Relaxed structures: TaVO4

Films of TaVO4 with (100) faces were cut to different thicknesses. Each has the bulk's composition, and bare surfaces. Indices refer to the conventional cell of the ordered crystal (Cmmm). On the tetragonal axes of the simpler crystal in which V and Ta aren't told apart, (100) is of the type {110}. The in-plane lattice was held at the bulk's, and all atoms relaxed.

The (100) surface of TaVO4 (Cmmm), 6.6 Å film, spin-polarized, relaxed in PBEsol (Quantum ESPRESSO):
12
Lattice="6.6539 0 0 0 2.9949 0 0 0 18.8659" pbc="T T F"
O 0 0 6.418
V 0 1.497 7.373
O 2.035 1.497 7.635
O 4.619 1.497 7.635
Ta 3.327 0 8.09
O 0 0 8.949
O 3.327 0 9.916
Ta 0 0 10.776
O 1.292 1.497 11.231
O 5.362 1.497 11.231
V 3.327 1.497 11.493
O 3.327 0 12.448

The (100) surface of TaVO4 (Cmmm), 9.8 Å film, spin-polarized, relaxed in PBEsol (Quantum ESPRESSO):
18
Lattice="6.6539 0 0 0 2.9949 0 0 0 22.1437" pbc="T T F"
O 0 0 6.625
O 2.043 1.497 7.535
O 4.61 1.497 7.535
V 0 1.497 7.598
Ta 3.327 0 7.913
O 0 0 9.076
O 3.327 0 9.743
Ta 0 0 11.072
O 1.332 1.497 11.072
V 3.327 1.497 11.072
O 5.322 1.497 11.072
O 3.327 0 12.401
O 0 0 13.068
Ta 3.327 0 14.23
V 0 1.497 14.546
O 2.043 1.497 14.609
O 4.61 1.497 14.609
O 0 0 15.518

The (100) surface of TaVO4 (Cmmm), 13.1 Å film, spin-polarized, relaxed in PBEsol (Quantum ESPRESSO):
24
Lattice="6.6539 0 0 0 2.9949 0 0 0 25.4216" pbc="T T F"
O 0 0 6.508
V 0 1.497 7.475
O 2.045 1.497 7.571
O 4.609 1.497 7.571
Ta 3.327 0 7.995
O 0 0 8.964
O 3.327 0 9.814
Ta 0 0 10.893
O 1.338 1.497 11.008
O 5.316 1.497 11.008
V 3.327 1.497 11.269
O 3.327 0 12.469
O 0 0 12.953
V 0 1.497 14.153
O 1.989 1.497 14.414
O 4.665 1.497 14.414
Ta 3.327 0 14.529
O 0 0 15.607
O 3.327 0 16.457
Ta 0 0 17.427
O 1.282 1.497 17.85
V 3.327 1.497 17.946
O 5.372 1.497 17.85
O 3.327 0 18.914
